Relaxed structures: SiGe

Biaxial strain was applied to SiGe in the (111) plane. Positive strain is tensile. The atoms and the rest of the lattice relaxed, so that the only stress is the imposed one.

SiGe (F-43m), relaxed in LDA (SIESTA):
{"group": "F-43m", "cell": {"a": 5.536}, "sites": [["Ge", "4a", 0, 0, 0], ["Si", "4c", 0.25, 0.25, 0.25]]}

SiGe (F-43m), +0.5% biaxial strain in the (111) plane, relaxed in r2SCAN (VASP):
{"group": "R3m", "cell": {"a": 3.939, "c": 9.585}, "sites": [["Ge", "3a", 0, 0, 0.9997], ["Si", "3a", 0, 0, 0.2503]]}

SiGe (F-43m), +0.5% biaxial strain in the (111) plane, relaxed in PBEsol (Quantum ESPRESSO):
{"group": "R3m", "cell": {"a": 3.936, "c": 9.573}, "sites": [["Ge", "3a", 0, 0, 0.0003], ["Si", "3a", 0, 0, 0.7497]]}

SiGe (F-43m), +0.5% biaxial strain in the (111) plane, relaxed in WC (GPAW):
{"group": "R3m", "cell": {"a": 3.948, "c": 9.603}, "sites": [["Ge", "3a", 0, 0, 0.9997], ["Si", "3a", 0, 0, 0.2503]]}

SiGe (F-43m), +0.5% biaxial strain in the (111) plane, relaxed in LDA (SIESTA):
{"group": "R3m", "cell": {"a": 3.934, "c": 9.57}, "sites": [["Ge", "3a", 0, 0, 0.9997], ["Si", "3a", 0, 0, 0.2503]]}

SiGe (F-43m), +1% biaxial strain in the (111) plane, relaxed in r2SCAN (VASP):
{"group": "R3m", "cell": {"a": 3.959, "c": 9.569}, "sites": [["Ge", "3a", 0, 0, 0.0005], ["Si", "3a", 0, 0, 0.7495]]}

SiGe (F-43m), +1% biaxial strain in the (111) plane, relaxed in PBEsol (Quantum ESPRESSO):
{"group": "R3m", "cell": {"a": 3.955, "c": 9.555}, "sites": [["Ge", "3a", 0, 0, 0.9994], ["Si", "3a", 0, 0, 0.2506]]}

SiGe (F-43m), +1% biaxial strain in the (111) plane, relaxed in WC (GPAW):
{"group": "R3m", "cell": {"a": 3.968, "c": 9.584}, "sites": [["Ge", "3a", 0, 0, 0.9994], ["Si", "3a", 0, 0, 0.2506]]}

SiGe (F-43m), +1% biaxial strain in the (111) plane, relaxed in LDA (SIESTA):
{"group": "R3m", "cell": {"a": 3.954, "c": 9.553}, "sites": [["Ge", "3a", 0, 0, 0.0006], ["Si", "3a", 0, 0, 0.7494]]}

SiGe (F-43m), +1.5% biaxial strain in the (111) plane, relaxed in r2SCAN (VASP):
{"group": "R3m", "cell": {"a": 3.979, "c": 9.553}, "sites": [["Ge", "3a", 0, 0, 0.9992], ["Si", "3a", 0, 0, 0.2508]]}

SiGe (F-43m), +1.5% biaxial strain in the (111) plane, relaxed in PBEsol (Quantum ESPRESSO):
{"group": "R3m", "cell": {"a": 3.975, "c": 9.537}, "sites": [["Ge", "3a", 0, 0, 0.9991], ["Si", "3a", 0, 0, 0.2509]]}

SiGe (F-43m), +1.5% biaxial strain in the (111) plane, relaxed in WC (GPAW):
{"group": "R3m", "cell": {"a": 3.988, "c": 9.565}, "sites": [["Ge", "3a", 0, 0, 0.9991], ["Si", "3a", 0, 0, 0.2509]]}

SiGe (F-43m), +1.5% biaxial strain in the (111) plane, relaxed in LDA (SIESTA):
{"group": "R3m", "cell": {"a": 3.973, "c": 9.535}, "sites": [["Ge", "3a", 0, 0, 0.9991], ["Si", "3a", 0, 0, 0.2509]]}

SiGe (F-43m), +1.5% biaxial strain in the (111) plane, other dimensions held, relaxed in r2SCAN (VASP):
{"group": "R3m", "cell": {"a": 3.979, "c": 9.602}, "sites": [["Ge", "3a", 0, 0, 0.9994], ["Si", "3a", 0, 0, 0.2506]]}

SiGe (F-43m), +1.5% biaxial strain in the (111) plane, other dimensions held, relaxed in PBEsol (Quantum ESPRESSO):
{"group": "R3m", "cell": {"a": 3.975, "c": 9.592}, "sites": [["Ge", "3a", 0, 0, 0.9994], ["Si", "3a", 0, 0, 0.2506]]}

SiGe (F-43m), +1.5% biaxial strain in the (111) plane, other dimensions held, relaxed in WC (GPAW):
{"group": "R3m", "cell": {"a": 3.988, "c": 9.623}, "sites": [["Ge", "3a", 0, 0, 0.9994], ["Si", "3a", 0, 0, 0.2506]]}

SiGe (F-43m), +1.5% biaxial strain in the (111) plane, other dimensions held, relaxed in LDA (SIESTA):
{"group": "R3m", "cell": {"a": 3.973, "c": 9.589}, "sites": [["Ge", "3a", 0, 0, 0.9994], ["Si", "3a", 0, 0, 0.2506]]}
